Relaxed structures: NbAuAl

One point defect at a time was put into NbAuAl: Al vacancy; Nb vacancy; Au vacancy. The perfect cell has 27 atoms. Its lattice was held, and the atoms relaxed.

NbAuAl (I4mm), relaxed in PBEsol:
{"group": "I4mm", "cell": {"a": 2.976, "c": 11.039}, "sites": [["Al", "2a", 0, 0, 0.6666], ["Au", "2a", 0, 0, 0.3167], ["Nb", "2a", 0, 0, 0.9986]]}

NbAuAl (I4mm), relaxed in r2SCAN+SOC:
{"group": "I4mm", "cell": {"a": 2.995, "c": 11.036}, "sites": [["Al", "2a", 0, 0, 0.6681], ["Au", "2a", 0, 0, 0.3147], ["Nb", "2a", 0, 0, 0.9991]]}

A neutral Al vacancy in NbAuAl (I4mm), 27-atom cell, relaxed in r2SCAN:
{"group": "I4mm", "cell": {"a": 8.982, "c": 11.082}, "sites": [["Al", "8c", 0.17, 0.17, 0.1687], ["Al", "8d", 0, 0.333, 0.6678], ["Au", "2a", 0, 0, 0.3121], ["Au", "8c", 0.1601, 0.1601, 0.8112], ["Au", "8d", 0, 0.3318, 0.3167], ["Nb", "2a", 0, 0, 0.0031], ["Nb", "8c", 0.1652, 0.1652, 0.5012], ["Nb", "8d", 0, 0.3313, 0.9982]]}

A neutral Al vacancy in NbAuAl (I4mm), 27-atom cell, relaxed in PBEsol:
{"group": "I4mm", "cell": {"a": 8.929, "c": 11.039}, "sites": [["Al", "8c", 0.17, 0.17, 0.1678], ["Al", "8d", 0, 0.3322, 0.667], ["Au", "2a", 0, 0, 0.3133], ["Au", "8c", 0.1603, 0.1603, 0.8129], ["Au", "8d", 0, 0.3323, 0.318], ["Nb", "2a", 0, 0, 0.0026], ["Nb", "8c", 0.1649, 0.1649, 0.5004], ["Nb", "8d", 0, 0.3315, 0.9977]]}

A neutral Al vacancy in NbAuAl (I4mm), 27-atom cell, relaxed in r2SCAN+SOC:
{"group": "I4mm", "cell": {"a": 8.985, "c": 11.036}, "sites": [["Al", "8c", 0.1702, 0.1702, 0.1693], ["Al", "8d", 0, 0.3328, 0.6683], ["Au", "2a", 0, 0, 0.3117], ["Au", "8c", 0.1597, 0.1597, 0.8111], ["Au", "8d", 0, 0.3318, 0.3162], ["Nb", "2a", 0, 0, 0.0031], ["Nb", "8c", 0.1652, 0.1652, 0.5009], ["Nb", "8d", 0, 0.3314, 0.9981]]}

A neutral Nb vacancy in NbAuAl (I4mm), 27-atom cell, relaxed in r2SCAN:
{"group": "I4mm", "cell": {"a": 8.982, "c": 11.082}, "sites": [["Al", "2a", 0, 0, 0.6741], ["Al", "8c", 0.1619, 0.1619, 0.1577], ["Al", "8d", 0, 0.3302, 0.672], ["Au", "2a", 0, 0, 0.3216], ["Au", "8c", 0.1693, 0.1693, 0.8181], ["Au", "8d", 0, 0.3259, 0.3103], ["Nb", "8c", 0.1658, 0.1658, 0.5023], ["Nb", "8d", 0, 0.3426, 0.0003]]}

A neutral Nb vacancy in NbAuAl (I4mm), 27-atom cell, relaxed in PBEsol:
{"group": "I4mm", "cell": {"a": 8.929, "c": 11.039}, "sites": [["Al", "2a", 0, 0, 0.6726], ["Al", "8c", 0.1622, 0.1622, 0.1571], ["Al", "8d", 0, 0.3292, 0.671], ["Au", "2a", 0, 0, 0.3219], ["Au", "8c", 0.1679, 0.1679, 0.8209], ["Au", "8d", 0, 0.3269, 0.3112], ["Nb", "8c", 0.1657, 0.1657, 0.5009], ["Nb", "8d", 0, 0.3429, 0]]}

A neutral Nb vacancy in NbAuAl (I4mm), 27-atom cell, relaxed in r2SCAN+SOC:
{"group": "I4mm", "cell": {"a": 8.985, "c": 11.036}, "sites": [["Al", "2a", 0, 0, 0.676], ["Al", "8c", 0.1607, 0.1607, 0.1575], ["Al", "8d", 0, 0.3319, 0.673], ["Au", "2a", 0, 0, 0.3232], ["Au", "8c", 0.1709, 0.1709, 0.816], ["Au", "8d", 0, 0.3241, 0.3107], ["Nb", "8c", 0.1661, 0.1661, 0.503], ["Nb", "8d", 0, 0.3419, 0.9997]]}

A neutral Au vacancy in NbAuAl (I4mm), 27-atom cell, relaxed in r2SCAN:
{"group": "I4mm", "cell": {"a": 8.982, "c": 11.082}, "sites": [["Al", "2a", 0, 0, 0.3342], ["Al", "8c", 0.1592, 0.1592, 0.8384], ["Al", "8d", 0, 0.333, 0.3334], ["Au", "8c", 0.1684, 0.1684, 0.4805], ["Au", "8d", 0, 0.3315, 0.981], ["Nb", "2a", 0, 0, 0.6618], ["Nb", "8c", 0.1654, 0.1654, 0.1654], ["Nb", "8d", 0, 0.3326, 0.6657]]}

A neutral Au vacancy in NbAuAl (I4mm), 27-atom cell, relaxed in PBEsol:
{"group": "I4mm", "cell": {"a": 8.929, "c": 11.039}, "sites": [["Al", "2a", 0, 0, 0.3334], ["Al", "8c", 0.1596, 0.1596, 0.8379], ["Al", "8d", 0, 0.3323, 0.3323], ["Au", "8c", 0.1682, 0.1682, 0.4829], ["Au", "8d", 0, 0.3325, 0.9821], ["Nb", "2a", 0, 0, 0.6618], ["Nb", "8c", 0.1648, 0.1648, 0.1641], ["Nb", "8d", 0, 0.3327, 0.6654]]}

A neutral Au vacancy in NbAuAl (I4mm), 27-atom cell, relaxed in r2SCAN+SOC:
{"group": "I4mm", "cell": {"a": 8.985, "c": 11.036}, "sites": [["Al", "2a", 0, 0, 0.335], ["Al", "8c", 0.1589, 0.1589, 0.839], ["Al", "8d", 0, 0.3331, 0.3339], ["Au", "8c", 0.1688, 0.1688, 0.4798], ["Au", "8d", 0, 0.3319, 0.9809], ["Nb", "2a", 0, 0, 0.6612], ["Nb", "8c", 0.1656, 0.1656, 0.1654], ["Nb", "8d", 0, 0.3323, 0.6655]]}
